Relaxed structures: C6H6B2F2O4

In C6H6B2F2O4, every B atom was replaced by Al, Ga or In. Each began in the structure of C6H6B2F2O4, and the atoms and the lattice relaxed within its symmetry.

C6H6B2F2O4 (P-1), relaxed in HSE06+D3 (VASP):
{"group": "P-1", "cell": {"a": 4.937, "b": 5.323, "c": 7.389, "alpha": 75.85, "beta": 85.35, "gamma": 89.48}, "sites": [["B", "2i", 0.4828, 0.2079, 0.7021], ["C", "2i", 0.2962, 0.3196, 0.008], ["C", "2i", 0.3068, 0.4552, 0.1439], ["C", "2i", 0.4937, 0.3622, 0.8573], ["F", "2i", 0.1094, 0.4054, 0.2868], ["H", "2i", 0.1176, 0.7868, 0.3758], ["H", "2i", 0.1326, 0.1812, 0.0198], ["H", "2i", 0.2589, 0.9971, 0.5878], ["O", "2i", 0.2414, 0.1045, 0.679], ["O", "2i", 0.2945, 0.8305, 0.4096]]}

C6H6B2F2O4 (P-1), relaxed in rVV10 (our DFT code):
{"group": "P-1", "cell": {"a": 4.944, "b": 5.214, "c": 7.425, "alpha": 73.91, "beta": 85.47, "gamma": 88.35}, "sites": [["B", "2i", 0.4774, 0.2121, 0.701], ["C", "2i", 0.2926, 0.3193, 0.0086], ["C", "2i", 0.3069, 0.454, 0.1446], ["C", "2i", 0.4906, 0.3633, 0.8564], ["F", "2i", 0.1072, 0.4023, 0.29], ["H", "2i", 0.1235, 0.7727, 0.3828], ["H", "2i", 0.1268, 0.1807, 0.0213], ["H", "2i", 0.2566, 0.9925, 0.5917], ["O", "2i", 0.2358, 0.1013, 0.683], ["O", "2i", 0.301, 0.8177, 0.4172]]}

C6H6B2F2O4 (P-1), relaxed in r2SCAN+D3(BJ) (our DFT code):
{"group": "P-1", "cell": {"a": 4.935, "b": 5.163, "c": 7.387, "alpha": 73.7, "beta": 85.14, "gamma": 88.08}, "sites": [["B", "2i", 0.4756, 0.2119, 0.7015], ["C", "2i", 0.2925, 0.3202, 0.0094], ["C", "2i", 0.3074, 0.4543, 0.1455], ["C", "2i", 0.4898, 0.3639, 0.8567], ["F", "2i", 0.1109, 0.4035, 0.2903], ["H", "2i", 0.127, 0.1822, 0.0226], ["H", "2i", 0.1302, 0.7687, 0.3851], ["H", "2i", 0.2561, 0.9931, 0.595], ["O", "2i", 0.2357, 0.101, 0.6856], ["O", "2i", 0.3046, 0.8168, 0.4179]]}

C6H6B2F2O4 (P-1), relaxed in r2SCAN+D4 (our DFT code):
{"group": "P-1", "cell": {"a": 4.939, "b": 5.183, "c": 7.39, "alpha": 73.95, "beta": 85.09, "gamma": 88.2}, "sites": [["B", "2i", 0.4761, 0.2115, 0.7017], ["C", "2i", 0.2929, 0.3205, 0.0094], ["C", "2i", 0.3075, 0.4548, 0.1453], ["C", "2i", 0.49, 0.3637, 0.8568], ["F", "2i", 0.111, 0.4043, 0.2901], ["H", "2i", 0.1275, 0.1827, 0.0226], ["H", "2i", 0.1296, 0.7701, 0.3844], ["H", "2i", 0.2564, 0.9938, 0.5946], ["O", "2i", 0.2361, 0.1015, 0.6853], ["O", "2i", 0.3038, 0.8183, 0.4171]]}

C6H6Al2F2O4 (P-1), relaxed in rVV10 (our DFT code):
{"group": "P-1", "cell": {"a": 4.968, "b": 5.134, "c": 8.611, "alpha": 79.38, "beta": 84.3, "gamma": 76.95}, "sites": [["Al", "2i", 0.3898, 0.3764, 0.639], ["C", "2i", 0.3244, 0.3254, 0.989], ["C", "2i", 0.3778, 0.3849, 0.1323], ["C", "2i", 0.4507, 0.4446, 0.848], ["F", "2i", 0.2474, 0.262, 0.2691], ["H", "2i", 0.1035, 0.7482, 0.4397], ["H", "2i", 0.1864, 0.1883, 0.9872], ["H", "2i", 0.2382, 0.982, 0.6022], ["O", "2i", 0.1677, 0.1568, 0.6384], ["O", "2i", 0.2931, 0.6875, 0.4914]]}

C6H6Al2F2O4 (P-1), relaxed in r2SCAN+D3(BJ) (our DFT code):
{"group": "P-1", "cell": {"a": 4.906, "b": 5.114, "c": 8.527, "alpha": 79.07, "beta": 83.63, "gamma": 76.99}, "sites": [["Al", "2i", 0.3878, 0.3772, 0.6384], ["C", "2i", 0.3241, 0.3239, 0.9917], ["C", "2i", 0.3797, 0.3832, 0.1347], ["C", "2i", 0.4482, 0.4447, 0.8481], ["F", "2i", 0.2527, 0.26, 0.2726], ["H", "2i", 0.1028, 0.7482, 0.4397], ["H", "2i", 0.1857, 0.1858, 0.9924], ["H", "2i", 0.2351, 0.9824, 0.606], ["O", "2i", 0.165, 0.1582, 0.6386], ["O", "2i", 0.2922, 0.6855, 0.4913]]}

C6H6Al2F2O4 (P-1), relaxed in r2SCAN+D4 (our DFT code):
{"group": "P-1", "cell": {"a": 4.917, "b": 5.122, "c": 8.532, "alpha": 79.3, "beta": 83.91, "gamma": 76.93}, "sites": [["Al", "2i", 0.3889, 0.3776, 0.6379], ["C", "2i", 0.3255, 0.324, 0.9905], ["C", "2i", 0.3808, 0.3825, 0.1339], ["C", "2i", 0.4486, 0.4453, 0.8478], ["F", "2i", 0.255, 0.2585, 0.2708], ["H", "2i", 0.1025, 0.7475, 0.4401], ["H", "2i", 0.1883, 0.1858, 0.9901], ["H", "2i", 0.2366, 0.9833, 0.6049], ["O", "2i", 0.1669, 0.1592, 0.6371], ["O", "2i", 0.2922, 0.6849, 0.4912]]}

C6H6Ga2F2O4 (P-1), relaxed in rVV10 (our DFT code):
{"group": "P-1", "cell": {"a": 5.048, "b": 5.118, "c": 8.732, "alpha": 78.01, "beta": 82.98, "gamma": 76.81}, "sites": [["C", "2i", 0.3193, 0.3285, 0.9966], ["C", "2i", 0.374, 0.3907, 0.1356], ["C", "2i", 0.4488, 0.442, 0.8548], ["F", "2i", 0.2422, 0.2781, 0.2741], ["Ga", "2i", 0.3823, 0.3754, 0.6513], ["H", "2i", 0.1179, 0.7517, 0.4387], ["H", "2i", 0.1781, 0.1947, 0.9997], ["H", "2i", 0.2299, 0.9948, 0.5977], ["O", "2i", 0.1446, 0.1514, 0.6497], ["O", "2i", 0.2971, 0.7106, 0.4931]]}

C6H6Ga2F2O4 (P-1), relaxed in r2SCAN+D3(BJ) (our DFT code):
{"group": "P-1", "cell": {"a": 4.987, "b": 5.091, "c": 8.626, "alpha": 78.01, "beta": 82.72, "gamma": 76.94}, "sites": [["C", "2i", 0.3198, 0.3264, 0.9978], ["C", "2i", 0.3766, 0.388, 0.1372], ["C", "2i", 0.4467, 0.4423, 0.854], ["F", "2i", 0.2489, 0.2736, 0.2762], ["Ga", "2i", 0.3819, 0.3775, 0.6497], ["H", "2i", 0.1167, 0.7502, 0.4391], ["H", "2i", 0.1789, 0.1909, 0.0021], ["H", "2i", 0.2298, 0.9974, 0.5975], ["O", "2i", 0.1453, 0.1561, 0.6465], ["O", "2i", 0.2974, 0.7063, 0.4926]]}

C6H6Ga2F2O4 (P-1), relaxed in r2SCAN+D4 (our DFT code):
{"group": "P-1", "cell": {"a": 4.991, "b": 5.093, "c": 8.629, "alpha": 78.29, "beta": 82.73, "gamma": 76.89}, "sites": [["C", "2i", 0.3213, 0.3257, 0.9971], ["C", "2i", 0.3783, 0.3863, 0.1368], ["C", "2i", 0.4464, 0.4432, 0.8538], ["F", "2i", 0.2527, 0.27, 0.2754], ["Ga", "2i", 0.382, 0.3784, 0.6494], ["H", "2i", 0.1167, 0.7495, 0.4394], ["H", "2i", 0.1816, 0.1895, 0.0008], ["H", "2i", 0.2298, 0.9983, 0.597], ["O", "2i", 0.1454, 0.1577, 0.6457], ["O", "2i", 0.2973, 0.706, 0.4928]]}

C6H6In2F2O4 (P-1), relaxed in rVV10 (our DFT code):
{"group": "P-1", "cell": {"a": 5.274, "b": 5.297, "c": 8.139, "alpha": 100.03, "beta": 92.25, "gamma": 101.89}, "sites": [["C", "2i", 0.2943, 0.6183, 0.9601], ["C", "2i", 0.3505, 0.4014, 0.8565], ["C", "2i", 0.4485, 0.7208, 0.1111], ["F", "2i", 0.1916, 0.3001, 0.7094], ["H", "2i", 0.1316, 0.6981, 0.9209], ["H", "2i", 0.1385, 0.7746, 0.5733], ["H", "2i", 0.2106, 0.4351, 0.3883], ["In", "2i", 0.3658, 0.0078, 0.3146], ["O", "2i", 0.1199, 0.2625, 0.3222], ["O", "2i", 0.3054, 0.7779, 0.5147]]}

C6H6In2F2O4 (P-1), relaxed in r2SCAN+D4 (our DFT code):
{"group": "P-1", "cell": {"a": 5.214, "b": 5.256, "c": 8.17, "alpha": 100.51, "beta": 92.12, "gamma": 101.87}, "sites": [["C", "2i", 0.2959, 0.6217, 0.9621], ["C", "2i", 0.3526, 0.4065, 0.856], ["C", "2i", 0.4474, 0.7196, 0.1135], ["F", "2i", 0.197, 0.3111, 0.7101], ["H", "2i", 0.134, 0.7041, 0.9243], ["H", "2i", 0.1374, 0.7773, 0.5727], ["H", "2i", 0.211, 0.4298, 0.3907], ["In", "2i", 0.3666, 0.0025, 0.318], ["O", "2i", 0.1216, 0.2558, 0.3278], ["O", "2i", 0.306, 0.7834, 0.5159]]}
